Relaxed structures: Cu3SbS4

In Cu3SbS4, one Sb atom in 4 was replaced by Ge or Sn. All runs used one cell of 32 atoms, in which the atoms and the lattice relaxed.

Ge substituting for Sb in Cu3SbS4 (I-42m), 1 in 4, relaxed in r2SCAN (VASP):
{"group": "I-4m2", "cell": {"a": 7.54, "c": 21.359}, "sites": [["Cu", "4e", 0, 0, 0.2518], ["Cu", "4f", 0, 0.5, 0.0003], ["Cu", "16j", 0.2452, 0.2474, 0.877], ["Ge", "2a", 0, 0, 0], ["S", "8i", 0, 0.2363, 0.1841], ["S", "8i", 0, 0.2406, 0.6824], ["S", "8i", 0, 0.2469, 0.9395], ["S", "8i", 0, 0.262, 0.4338], ["Sb", "2b", 0, 0, 0.5], ["Sb", "2c", 0, 0.5, 0.25], ["Sb", "2d", 0, 0.5, 0.75]]}

Ge substituting for Sb in Cu3SbS4 (I-42m), 1 in 4, relaxed in PBEsol (GPAW):
{"group": "I-4m2", "cell": {"a": 7.508, "c": 21.24}, "sites": [["Cu", "4e", 0, 0, 0.2518], ["Cu", "4f", 0, 0.5, 0.5], ["Cu", "16j", 0.2455, 0.2475, 0.8769], ["Ge", "2a", 0, 0, 0], ["S", "8i", 0, 0.2335, 0.1836], ["S", "8i", 0, 0.2379, 0.6817], ["S", "8i", 0, 0.2496, 0.9388], ["S", "8i", 0, 0.2647, 0.4333], ["Sb", "2b", 0, 0, 0.5], ["Sb", "2c", 0, 0.5, 0.25], ["Sb", "2d", 0, 0.5, 0.75]]}

Sn substituting for Sb in Cu3SbS4 (I-42m), 1 in 4, relaxed in r2SCAN (VASP):
{"group": "I-4m2", "cell": {"a": 7.584, "c": 21.478}, "sites": [["Cu", "4e", 0, 0, 0.2489], ["Cu", "4f", 0, 0.5, 0.0009], ["Cu", "16j", 0.2492, 0.2505, 0.8754], ["S", "8i", 0, 0.237, 0.6847], ["S", "8i", 0, 0.2388, 0.1833], ["S", "8i", 0, 0.2618, 0.9348], ["S", "8i", 0, 0.2619, 0.4338], ["Sb", "2b", 0, 0, 0.5], ["Sb", "2c", 0, 0.5, 0.25], ["Sb", "2d", 0, 0.5, 0.75], ["Sn", "2a", 0, 0, 0]]}
